Relaxed structures: Pb4SnSe4Te

In Pb4SnSe4Te, every Sn atom was replaced by Mg, Zn or Ge. Each began in the structure of Pb4SnSe4Te, and the atoms and the lattice relaxed within its symmetry.

Pb4ZnSe4Te (Cm), held on the lattice of Pb4SnSe4Te, relaxed in PBEsol (VASP):
{"group": "Cm", "cell": {"a": 7.518, "b": 4.341, "c": 17.891, "beta": 98.05}, "sites": [["Pb", "2a", 0.028, 0, 0.0083], ["Pb", "2a", 0.1339, 0, 0.6085], ["Pb", "2a", 0.244, 0.5, 0.41], ["Pb", "2a", 0.3809, 0, 0.2094], ["Se", "2a", 0.0815, 0, 0.2952], ["Se", "2a", 0.2299, 0.5, 0.0936], ["Se", "2a", 0.3211, 0.5, 0.6919], ["Se", "2a", 0.4408, 0, 0.496], ["Te", "2a", 0.4134, 0, 0.8713], ["Zn", "2a", 0.2264, 0.5, 0.8159]]}
